Relaxed structures: WReO6

In WReO6, one O atom in 24 (site 5 of 5) was replaced by N, F or Cl. All runs used one cell of 32 atoms, in which the atoms and the lattice relaxed.

N substituting for O (site 5 of 5) in WReO6 (Pmma), 1 in 24, relaxed in PBEsol:
{"group": "C2/m", "cell": {"a": 10.696, "b": 7.544, "c": 11.945, "beta": 116.35}, "sites": [["N", "2a", 0, 0, 0], ["O", "2b", 0, 0.5, 0], ["O", "2c", 0, 0, 0.5], ["O", "2d", 0, 0.5, 0.5], ["O", "4i", 0.1166, 0.5, 0.7445], ["O", "4i", 0.1193, 0, 0.7461], ["O", "4i", 0.1281, 0, 0.2556], ["O", "4i", 0.1283, 0.5, 0.2548], ["O", "4i", 0.248, 0.5, 0.9995], ["O", "4i", 0.2496, 0, 0.5001], ["O", "8j", 0.065, 0.2499, 0.3778], ["O", "8j", 0.1927, 0.251, 0.1308], ["Re", "4i", 0.0613, 0.5, 0.3745], ["Re", "4i", 0.0641, 0, 0.3764], ["W", "4i", 0.1817, 0, 0.1215], ["W", "4i", 0.1882, 0.5, 0.1251]]}

F substituting for O (site 5 of 5) in WReO6 (Pmma), 1 in 24, relaxed in PBEsol:
{"group": "C2/m", "cell": {"a": 10.705, "b": 7.529, "c": 11.92, "beta": 116.03}, "sites": [["F", "2a", 0, 0, 0], ["O", "2b", 0, 0.5, 0], ["O", "2c", 0, 0, 0.5], ["O", "2d", 0, 0.5, 0.5], ["O", "4i", 0.1193, 0.5, 0.7454], ["O", "4i", 0.1242, 0, 0.7491], ["O", "4i", 0.1251, 0, 0.2511], ["O", "4i", 0.1281, 0.5, 0.2544], ["O", "4i", 0.2463, 0, 0.4966], ["O", "4i", 0.2498, 0.5, 0.9988], ["O", "8j", 0.0643, 0.2505, 0.3775], ["O", "8j", 0.1873, 0.2488, 0.1263], ["Re", "4i", 0.0593, 0, 0.3739], ["Re", "4i", 0.0725, 0.5, 0.3829], ["W", "4i", 0.1864, 0.5, 0.1252], ["W", "4i", 0.2041, 0, 0.1368]]}

Cl substituting for O (site 5 of 5) in WReO6 (Pmma), 1 in 24, relaxed in PBEsol:
32
Lattice="-5.395 0.0938 -3.7576 5.389 -0.1029 -3.7493 0.1997 -10.777 3.7404" pbc="T T T"
Cl -0.375 -0.359 -7.032
O 1.584 -1.577 -5.643
O -2.393 -2.644 -3.864
O -0.127 -0.091 -3.91
O 0.156 -8.124 -3.774
O 0.07 -5.517 -3.757
Re -1.156 -4.153 -3.759
O 0.205 -2.851 -3.76
W -3.769 -1.51 -3.833
W 1.427 -1.405 -3.819
Re 1.526 -6.793 -3.746
O 2.712 -5.35 -3.75
O 2.908 -2.632 -3.681
O -1.382 -9.188 -1.883
O 1.394 -6.684 -1.875
O -3.933 -6.633 -1.893
O 4.191 -4.181 -1.878
O -1.264 -4.034 -1.889
O 1.363 -1.371 -1.891
W -1.122 -9.467 -0.074
W 3.99 -9.225 -0.07
O 2.811 -7.893 -0.105
O -2.587 -10.694 -0.027
O 2.644 -10.609 -0.046
O 0.179 -8.109 -0.008
Re 1.338 -6.615 -0.003
O -0.047 -5.441 -0.003
O 2.718 -5.337 -0.009
Re -1.29 -3.992 0.004
O 0.262 -2.921 -0.036
O -2.547 -7.938 0.067
O -1.184 -9.408 1.86
